Relaxed structures: Gd2NCl3

One point defect at a time was put into Gd2NCl3: N vacancy; Cl vacancy (8-fold site); Cl vacancy (4-fold site). The perfect cell has 24 atoms. Its lattice was held, and the atoms relaxed.

Gd2NCl3 (Pbcn), spin-polarized, relaxed in PBEsol:
{"group": "Pbcn", "cell": {"a": 12.962, "b": 6.642, "c": 6.065}, "sites": [["Cl", "4c", 0, 0.499, 0.75], ["Cl", "8d", 0.219, 0.1386, 0.3914], ["Gd", "8d", 0.092, 0.1746, 0.0066], ["N", "4c", 0, 0.0086, 0.75]]}

A neutral N vacancy in Gd2NCl3 (Pbcn), 24-atom cell, spin-polarized, relaxed in PBEsol:
23
Lattice="0 0 -6.0649 0 -6.642 0 -12.9621 0 0" pbc="T T T"
Gd -1.165 -5.508 -6.026
Cl -10.191 -5.658 -5.483
Cl -9.108 -2.302 -5.45
Cl -6.481 -6.522 -4.549
Cl 0 -3.335 -4.549
N 0 -0.096 -4.549
Cl -2.771 -5.658 -3.615
Cl -3.854 -2.302 -3.647
Gd -11.797 -5.508 -3.071
Gd -7.697 -2.102 -2.989
Gd -1.194 -1.197 -2.995
Gd -5.218 -4.538 -2.9
Cl -9.275 -4.271 -2.469
Cl -10.124 -0.95 -2.411
N 0 -6.638 -1.516
Cl 0 -3.364 -1.516
N -6.481 -3.288 -1.516
Cl -6.481 -0.031 -1.516
Cl -3.687 -4.271 -0.563
Cl -2.838 -0.95 -0.622
Gd -7.744 -4.538 -0.133
Gd -5.265 -2.102 -0.043
Gd -11.768 -1.197 -0.038

A neutral Cl vacancy (8-fold site) in Gd2NCl3 (Pbcn), 24-atom cell, spin-polarized, relaxed in PBEsol:
23
Lattice="0 0 -6.0649 0 -6.642 0 -12.9621 0 0" pbc="T T T"
Gd -1.183 -5.484 -6.023
Gd -5.265 -2.194 -6.039
Cl -10.111 -5.721 -5.405
Cl -9.295 -2.356 -5.423
N -6.481 -3.415 -4.549
Cl 0 -3.316 -4.549
N 0 -0.06 -4.549
Cl -2.851 -5.721 -3.692
Cl -3.667 -2.356 -3.675
Gd -11.779 -5.484 -3.074
Gd -7.697 -2.194 -3.058
Gd -5.258 -4.452 -2.973
Gd -1.19 -1.164 -2.991
Cl -9.331 -4.253 -2.392
Cl -10.123 -0.922 -2.379
N 0 -6.588 -1.516
N -6.481 -3.264 -1.516
Cl 0 -3.329 -1.516
Cl -6.481 -0.004 -1.516
Cl -2.839 -0.922 -0.653
Cl -3.631 -4.253 -0.64
Gd -7.704 -4.452 -0.059
Gd -11.772 -1.164 -0.042

A neutral Cl vacancy (4-fold site) in Gd2NCl3 (Pbcn), 24-atom cell, spin-polarized, relaxed in PBEsol:
23
Lattice="0 0 -6.0649 0 -6.642 0 -12.9621 0 0" pbc="T T T"
Gd -11.757 -1.152 -6.057
Gd -1.176 -5.465 -6.005
Gd -7.67 -4.495 -6.026
Cl -10.158 -5.673 -5.421
Cl -9.259 -2.373 -5.403
N -6.344 -3.4 -4.503
Cl -0.163 -3.296 -4.495
Cl -6.491 -0.036 -4.519
N -0.012 -0.038 -4.511
Cl -3.004 -5.864 -3.845
Gd -7.64 -2.197 -3.051
Gd -11.744 -5.473 -3.045
Gd -5.356 -4.626 -2.916
Gd -1.161 -1.126 -2.931
Cl -9.241 -4.319 -2.4
Cl -10.141 -0.972 -2.387
N -12.961 -6.583 -1.489
Cl -12.825 -3.32 -1.469
N -6.472 -3.313 -1.47
Cl -6.612 -0.046 -1.468
Cl -3.427 -3.968 -0.942
Cl -2.988 -0.749 -0.785
Gd -5.302 -2.176 -0.013
